Relaxed structures: In5GaTeSe5

In In5GaTeSe5, one Ga atom in 4 was replaced by Al, Ge or Cd. All runs used one cell of 48 atoms, in which the atoms and the lattice relaxed.

Al substituting for Ga in In5GaTeSe5 (P3m1), 1 in 4, relaxed in r2SCAN+D3(BJ):
{"group": "P3m1", "cell": {"a": 8.059, "c": 25.308}, "sites": [["Al", "1a", 0, 0, 0.4504], ["Ga", "3d", 0.0022, 0.5011, 0.4442], ["In", "1a", 0, 0, 0.3454], ["In", "1b", "1/3", "2/3", 0.6597], ["In", "1b", "1/3", "2/3", 0.7698], ["In", "1c", "2/3", "1/3", 0.0099], ["In", "1c", "2/3", "1/3", 0.1196], ["In", "3d", 0.1666, 0.3333, 0.1195], ["In", "3d", 0.1667, 0.3334, 0.0099], ["In", "3d", 0.3332, 0.1666, 0.7698], ["In", "3d", 0.3333, 0.1667, 0.6597], ["In", "3d", 0.5011, 0.0022, 0.3405], ["Se", "1a", 0, 0, 0.1692], ["Se", "1b", "1/3", "2/3", 0.2924], ["Se", "1b", "1/3", "2/3", 0.4862], ["Se", "1c", "2/3", "1/3", 0.6101], ["Se", "1c", "2/3", "1/3", 0.8196], ["Se", "3d", 0.0001, 0.5001, 0.1692], ["Se", "3d", 0.1667, 0.3333, 0.61], ["Se", "3d", 0.1667, 0.3334, 0.8196], ["Se", "3d", 0.3301, 0.165, 0.2922], ["Se", "3d", 0.3337, 0.1669, 0.4863], ["Te", "1a", 0, 0, 0.9495], ["Te", "3d", 0.5001, 0.0001, 0.9494]]}

Al substituting for Ga in In5GaTeSe5 (P3m1), 1 in 4, relaxed in rVV10:
{"group": "P3m1", "cell": {"a": 8.25, "c": 25.064}, "sites": [["Al", "1a", 0, 0, 0.4525], ["Ga", "3d", 0.0031, 0.5016, 0.4454], ["In", "1a", 0, 0, 0.345], ["In", "1b", "1/3", "2/3", 0.6583], ["In", "1b", "1/3", "2/3", 0.7716], ["In", "1c", "2/3", "1/3", 0.0083], ["In", "1c", "2/3", "1/3", 0.121], ["In", "3d", 0.1666, 0.3331, 0.1209], ["In", "3d", 0.1666, 0.3332, 0.0082], ["In", "3d", 0.3333, 0.1666, 0.7715], ["In", "3d", 0.3334, 0.1667, 0.6583], ["In", "3d", 0.5012, 0.0025, 0.3386], ["Se", "1a", 0, 0, 0.172], ["Se", "1b", "1/3", "2/3", 0.2893], ["Se", "1b", "1/3", "2/3", 0.4891], ["Se", "1c", "2/3", "1/3", 0.6074], ["Se", "1c", "2/3", "1/3", 0.8227], ["Se", "3d", 0.0002, 0.5001, 0.1718], ["Se", "3d", 0.1667, 0.3333, 0.8227], ["Se", "3d", 0.1667, 0.3334, 0.6074], ["Se", "3d", 0.329, 0.1645, 0.2894], ["Se", "3d", 0.3319, 0.1659, 0.4889], ["Te", "1a", 0, 0, 0.9464], ["Te", "3d", 0.5, 0.0001, 0.9465]]}

Ge substituting for Ga in In5GaTeSe5 (P3m1), 1 in 4, spin-polarized, relaxed in r2SCAN+D3(BJ):
{"group": "P3m1", "cell": {"a": 8.092, "c": 25.234}, "sites": [["Ga", "3d", 0.5004, 0.0009, 0.4446], ["Ge", "1a", 0, 0, 0.4518], ["In", "1a", 0, 0, 0.3431], ["In", "1b", "1/3", "2/3", 0.6588], ["In", "1b", "1/3", "2/3", 0.7694], ["In", "1c", "2/3", "1/3", 0.0097], ["In", "1c", "2/3", "1/3", 0.1196], ["In", "3d", 0.0014, 0.5007, 0.3412], ["In", "3d", 0.1666, 0.3332, 0.0096], ["In", "3d", 0.1666, 0.3333, 0.1196], ["In", "3d", 0.3325, 0.1663, 0.6594], ["In", "3d", 0.3327, 0.1663, 0.7699], ["Se", "1a", 0, 0, 0.1691], ["Se", "1b", "1/3", "2/3", 0.2914], ["Se", "1b", "1/3", "2/3", 0.4859], ["Se", "1c", "2/3", "1/3", 0.6106], ["Se", "1c", "2/3", "1/3", 0.8192], ["Se", "3d", 0.1664, 0.3329, 0.6096], ["Se", "3d", 0.167, 0.334, 0.8195], ["Se", "3d", 0.3322, 0.1661, 0.2927], ["Se", "3d", 0.3486, 0.1743, 0.4869], ["Se", "3d", 0.5, 0.0001, 0.1691], ["Te", "1a", 0, 0, 0.9493], ["Te", "3d", 0.5, 0.0001, 0.9494]]}

Ge substituting for Ga in In5GaTeSe5 (P3m1), 1 in 4, spin-polarized, relaxed in rVV10:
{"group": "P3m1", "cell": {"a": 8.282, "c": 25.003}, "sites": [["Ga", "3d", 0.5002, 0.0005, 0.446], ["Ge", "1a", 0, 0, 0.453], ["In", "1a", 0, 0, 0.3408], ["In", "1b", "1/3", "2/3", 0.6575], ["In", "1b", "1/3", "2/3", 0.7712], ["In", "1c", "2/3", "1/3", 0.0081], ["In", "1c", "2/3", "1/3", 0.1212], ["In", "3d", 0.0005, 0.5003, 0.3393], ["In", "3d", 0.1666, 0.3331, 0.0079], ["In", "3d", 0.1666, 0.3332, 0.121], ["In", "3d", 0.3322, 0.1661, 0.6583], ["In", "3d", 0.3325, 0.1662, 0.7718], ["Se", "1a", 0, 0, 0.1718], ["Se", "1b", "1/3", "2/3", 0.2887], ["Se", "1b", "1/3", "2/3", 0.4886], ["Se", "1c", "2/3", "1/3", 0.6084], ["Se", "1c", "2/3", "1/3", 0.8223], ["Se", "3d", 0.0002, 0.5001, 0.1718], ["Se", "3d", 0.1665, 0.3329, 0.607], ["Se", "3d", 0.1671, 0.3341, 0.8227], ["Se", "3d", 0.3334, 0.1667, 0.2892], ["Se", "3d", 0.3474, 0.1737, 0.4899], ["Te", "1a", 0, 0, 0.9463], ["Te", "3d", 0.5001, 0.0003, 0.9465]]}

Cd substituting for Ga in In5GaTeSe5 (P3m1), 1 in 4, spin-polarized, relaxed in r2SCAN+D3(BJ):
{"group": "P3m1", "cell": {"a": 8.107, "c": 25.136}, "sites": [["Cd", "1a", 0, 0, 0.4497], ["Ga", "3d", 0.5037, 0.0074, 0.4465], ["In", "1a", 0, 0, 0.3379], ["In", "1b", "1/3", "2/3", 0.6581], ["In", "1b", "1/3", "2/3", 0.7692], ["In", "1c", "2/3", "1/3", 0.01], ["In", "1c", "2/3", "1/3", 0.1204], ["In", "3d", 0.1667, 0.3334, 0.0098], ["In", "3d", 0.1668, 0.3336, 0.1202], ["In", "3d", 0.3325, 0.1662, 0.6587], ["In", "3d", 0.3326, 0.1663, 0.7696], ["In", "3d", 0.5003, 0.0005, 0.3422], ["Se", "1a", 0, 0, 0.1696], ["Se", "1b", "1/3", "2/3", 0.2931], ["Se", "1b", "1/3", "2/3", 0.4843], ["Se", "1c", "2/3", "1/3", 0.6102], ["Se", "1c", "2/3", "1/3", 0.8189], ["Se", "3d", 0.0001, 0.5001, 0.1698], ["Se", "3d", 0.1665, 0.333, 0.609], ["Se", "3d", 0.167, 0.3339, 0.8193], ["Se", "3d", 0.3373, 0.1687, 0.2912], ["Se", "3d", 0.3514, 0.1757, 0.4879], ["Te", "1a", 0, 0, 0.9496], ["Te", "3d", 0.5001, 0.0002, 0.9496]]}

Cd substituting for Ga in In5GaTeSe5 (P3m1), 1 in 4, spin-polarized, relaxed in rVV10 (doubtful):
{"group": "P3m1", "cell": {"a": 8.298, "c": 24.883}, "sites": [["Cd", "1a", 0, 0, 0.4511], ["Ga", "3d", 0.5042, 0.0084, 0.4478], ["In", "1a", 0, 0, 0.3388], ["In", "1b", "1/3", "2/3", 0.6567], ["In", "1b", "1/3", "2/3", 0.771], ["In", "1c", "2/3", "1/3", 0.0084], ["In", "1c", "2/3", "1/3", 0.122], ["In", "3d", 0.1666, 0.3333, 0.008], ["In", "3d", 0.1668, 0.3336, 0.1216], ["In", "3d", 0.3322, 0.1661, 0.6575], ["In", "3d", 0.3324, 0.1662, 0.7716], ["In", "3d", 0.5016, 0.0031, 0.3398], ["Se", "1a", 0, 0, 0.1721], ["Se", "1b", "1/3", "2/3", 0.2909], ["Se", "1b", "1/3", "2/3", 0.4864], ["Se", "1c", "2/3", "1/3", 0.6079], ["Se", "1c", "2/3", "1/3", 0.8222], ["Se", "3d", 0.0004, 0.5002, 0.1725], ["Se", "3d", 0.1665, 0.333, 0.6063], ["Se", "3d", 0.1671, 0.3342, 0.8226], ["Se", "3d", 0.3359, 0.168, 0.2878], ["Se", "3d", 0.3507, 0.1753, 0.4909], ["Te", "1a", 0, 0, 0.9463], ["Te", "3d", 0.5002, 0.0004, 0.9465]]}
